ScPdSn (P63mc)

This crystal was modelled from ScPtSn (P63mc) by replacing Pt by Pd.

Our DFT code relaxed the cell in r2SCAN, with our DFT code's soft PAW datasets, plane waves to 500 eV, Gaussian smearing of 0.1 eV. A copy was also relaxed with PBEsol (our DFT code).

Computing times, on virtual CPUs of a shared AMD EPYC server
Method | k-points | One run
r2SCAN (our DFT code) | 10×10×6 | 68 s on 1 CPU
PBEsol (our DFT code) | 10×10×6 | 25 s on 1 CPU
LAK (VASP) | 10×10×6 | not given
HSE06 (our DFT code) | 8×8×5 | 51 s on 6 CPUs
One run is the wall time to compute the 6-atom cell from scratch, at fixed geometry with those k-points, plus any analysis of its bands, orbitals and charges, which differs between methods.

The plasma energy is the unscreened one, from the bands' slopes on the Fermi surface, which was sampled on a fine grid of its own, and not on the k-mesh. It is not the plasmon's energy, which is shifted by transitions between bands. Among metals that have been measured, Drude fits to optical data mostly come within 10% of such values for simple and noble metals. They are up to about 40% lower for transition metals and their compounds, and lower still for strongly correlated ones. The mean over directions is a root mean square. The product ρλ of resistivity and mean free path follows from the Fermi surface alone, which was sampled on a fine grid of its own, and not on the k-mesh. It assumes one mean free path λ for all electrons, and gives neither ρ nor λ by itself. The smaller it is, the less resistivity a thin film's or wire's surfaces add. As a guide to real films it is rough: among metals that have been measured, fits to resistivity against thickness match it for some, and are larger for most, at times tenfold. The mean over directions is a harmonic one, and can be far from the value in any one direction: here the values in the basal plane and along c differ by a factor of up to 1.9.

Property | Method and value
Formation energy (eV/atom) | r2SCAN gives −0.869, PBEsol gives −0.875
Volume per atom (Å³) | r2SCAN gives 19.98, PBEsol gives 19.16
Drude plasma energy (mean over directions), in eV | r2SCAN gives 4.32, PBEsol gives 4.26
Resistivity times mean free path, ρλ (mean over directions), in 10⁻¹⁶ Ω m² | r2SCAN gives 12.9, PBEsol gives 12.9

It has no band gap in r2SCAN. It has none in HSE06 either.

A sample of this composition has been made, with a cell that fits P-62c (Mishra et al., 2001).

At 0 K, PBEsol finds an imaginary vibration in a supercell of 864 atoms, which may only come from too few k-points.

Hexagonal, P63mc (No. 186), with a = 4.531 Å, c = 6.741 Å
Sc 2a (0, 0, 0.500)
Sn 2b (2/3, 1/3, 0.271)
Pd 2b (1/3, 2/3, 0.186)